Relaxed structures: MoN

One point defect at a time was put into MoN: N vacancy (site 2 of 2); N interstitial; H interstitial. The perfect cell has 32 atoms. Its lattice was held, and the atoms relaxed.

A neutral H interstitial in MoN (P63mc), 32-atom cell, relaxed in PBE (VASP):
{"group": "P3m1", "cell": {"a": 5.745, "c": 11.345}, "sites": [["H", "1b", "1/3", "2/3", 0.1964], ["Mo", "1a", 0, 0, 0.2413], ["Mo", "1a", 0, 0, 0.4929], ["Mo", "1a", 0, 0, 0.7428], ["Mo", "1a", 0, 0, 0.9902], ["Mo", "3d", 0.0207, 0.5104, 0.4985], ["Mo", "3d", 0.0232, 0.5116, 0.9963], ["Mo", "3d", 0.5095, 0.019, 0.2478], ["Mo", "3d", 0.5113, 0.0227, 0.7467], ["N", "1b", "1/3", "2/3", 0.3707], ["N", "1b", "1/3", "2/3", 0.8606], ["N", "1c", "2/3", "1/3", 0.1112], ["N", "1c", "2/3", "1/3", 0.6131], ["N", "3d", 0.1606, 0.3213, 0.1177], ["N", "3d", 0.1662, 0.3324, 0.6241], ["N", "3d", 0.3347, 0.1673, 0.3737], ["N", "3d", 0.3351, 0.1676, 0.8725]]}
